Relaxed structures: SnP

In SnP, every Sn atom was replaced by Al, Ga or Ge. Each began in the structure of SnP, and the atoms and the lattice relaxed within its symmetry.

SnP (I4mm), relaxed in r2SCAN (VASP):
{"group": "I4mm", "cell": {"a": 3.835, "c": 6.079}, "sites": [["P", "2a", 0, 0, 0.4285], ["Sn", "2a", 0, 0, 0.9995]]}

SnP (I4mm), relaxed in LDA (GPAW):
{"group": "I4mm", "cell": {"a": 3.794, "c": 5.881}, "sites": [["P", "2a", 0, 0, 0.4342], ["Sn", "2a", 0, 0, 0.9938]]}

SnP (I4mm), relaxed in OFR2 (VASP):
{"group": "I4mm", "cell": {"a": 3.825, "c": 6.003}, "sites": [["P", "2a", 0, 0, 0.4311], ["Sn", "2a", 0, 0, 0.9969]]}

SnP (I4mm), relaxed in SCAN (VASP):
{"group": "I4mm", "cell": {"a": 3.837, "c": 6.106}, "sites": [["P", "2a", 0, 0, 0.4272], ["Sn", "2a", 0, 0, 0.0008]]}

AlP (I4mm), unstable to distortion according to a learned potential, relaxed in r2SCAN (VASP):
{"group": "I4mm", "cell": {"a": 3.428, "c": 5.973}, "sites": [["Al", "2a", 0, 0, 0.0154], ["P", "2a", 0, 0, 0.4126]]}

AlP (I4mm), unstable to distortion according to a learned potential, relaxed in PBEsol (VASP):
{"group": "I4mm", "cell": {"a": 3.432, "c": 5.879}, "sites": [["Al", "2a", 0, 0, 0.0119], ["P", "2a", 0, 0, 0.4161]]}

AlP (I4mm), unstable to distortion according to a learned potential, relaxed in LDA (GPAW):
{"group": "I4mm", "cell": {"a": 3.412, "c": 5.858}, "sites": [["Al", "2a", 0, 0, 0.0124], ["P", "2a", 0, 0, 0.4156]]}

AlP (I4mm), unstable to distortion according to a learned potential, relaxed in OFR2 (VASP):
{"group": "I4mm", "cell": {"a": 3.43, "c": 5.951}, "sites": [["Al", "2a", 0, 0, 0.0147], ["P", "2a", 0, 0, 0.4133]]}

AlP (I4mm), unstable to distortion according to a learned potential, relaxed in SCAN (VASP):
{"group": "I4mm", "cell": {"a": 3.423, "c": 5.969}, "sites": [["Al", "2a", 0, 0, 0.0154], ["P", "2a", 0, 0, 0.4126]]}

GaP (I4mm), unstable to distortion according to a learned potential, relaxed in r2SCAN (VASP):
{"group": "I4mm", "cell": {"a": 3.432, "c": 6.096}, "sites": [["Ga", "2a", 0, 0, 0.0194], ["P", "2a", 0, 0, 0.4086]]}

GaP (I4mm), unstable to distortion according to a learned potential, relaxed in PBEsol (VASP):
{"group": "I4mm", "cell": {"a": 3.417, "c": 6.047}, "sites": [["Ga", "2a", 0, 0, 0.018], ["P", "2a", 0, 0, 0.41]]}

GaP (I4mm), unstable to distortion according to a learned potential, relaxed in LDA (GPAW):
{"group": "I4mm", "cell": {"a": 3.409, "c": 6.04}, "sites": [["Ga", "2a", 0, 0, 0.0178], ["P", "2a", 0, 0, 0.4102]]}

GaP (I4mm), unstable to distortion according to a learned potential, relaxed in OFR2 (VASP):
{"group": "I4mm", "cell": {"a": 3.423, "c": 6.058}, "sites": [["Ga", "2a", 0, 0, 0.0185], ["P", "2a", 0, 0, 0.4095]]}

GaP (I4mm), unstable to distortion according to a learned potential, relaxed in SCAN (VASP):
{"group": "I4mm", "cell": {"a": 3.429, "c": 6.103}, "sites": [["Ga", "2a", 0, 0, 0.0194], ["P", "2a", 0, 0, 0.4086]]}

GeP (I4mm), relaxed in PBEsol (VASP):
{"group": "I4mm", "cell": {"a": 3.524, "c": 5.621}, "sites": [["Ge", "2a", 0, 0, 0.0019], ["P", "2a", 0, 0, 0.4261]]}

GeP (I4mm), relaxed in LDA (GPAW):
{"group": "I4mm", "cell": {"a": 3.506, "c": 5.592}, "sites": [["Ge", "2a", 0, 0, 0.0018], ["P", "2a", 0, 0, 0.4262]]}

GeP (I4mm), relaxed in OFR2 (VASP):
{"group": "I4mm", "cell": {"a": 3.533, "c": 5.662}, "sites": [["Ge", "2a", 0, 0, 0.0037], ["P", "2a", 0, 0, 0.4243]]}

GeP (I4mm), relaxed in SCAN (VASP):
{"group": "I4mm", "cell": {"a": 3.537, "c": 5.698}, "sites": [["Ge", "2a", 0, 0, 0.005], ["P", "2a", 0, 0, 0.423]]}

GeP (I4mm), held on the lattice of SnP, relaxed in r2SCAN (VASP):
{"group": "I4mm", "cell": {"a": 3.835, "c": 6.079}, "sites": [["Ge", "2a", 0, 0, 0.0112], ["P", "2a", 0, 0, 0.4168]]}

GeP (I4mm), held on the lattice of SnP, relaxed in PBEsol (VASP):
{"group": "I4mm", "cell": {"a": 3.82, "c": 5.934}, "sites": [["Ge", "2a", 0, 0, 0.007], ["P", "2a", 0, 0, 0.421]]}

GeP (I4mm), held on the lattice of SnP, relaxed in LDA (GPAW):
{"group": "I4mm", "cell": {"a": 3.794, "c": 5.883}, "sites": [["Ge", "2a", 0, 0, 0.0064], ["P", "2a", 0, 0, 0.4216]]}

GeP (I4mm), held on the lattice of SnP, relaxed in OFR2 (VASP):
{"group": "I4mm", "cell": {"a": 3.825, "c": 6.003}, "sites": [["Ge", "2a", 0, 0, 0.0091], ["P", "2a", 0, 0, 0.4189]]}

GeP (I4mm), held on the lattice of SnP, relaxed in SCAN (VASP):
{"group": "I4mm", "cell": {"a": 3.837, "c": 6.106}, "sites": [["Ge", "2a", 0, 0, 0.0114], ["P", "2a", 0, 0, 0.4166]]}
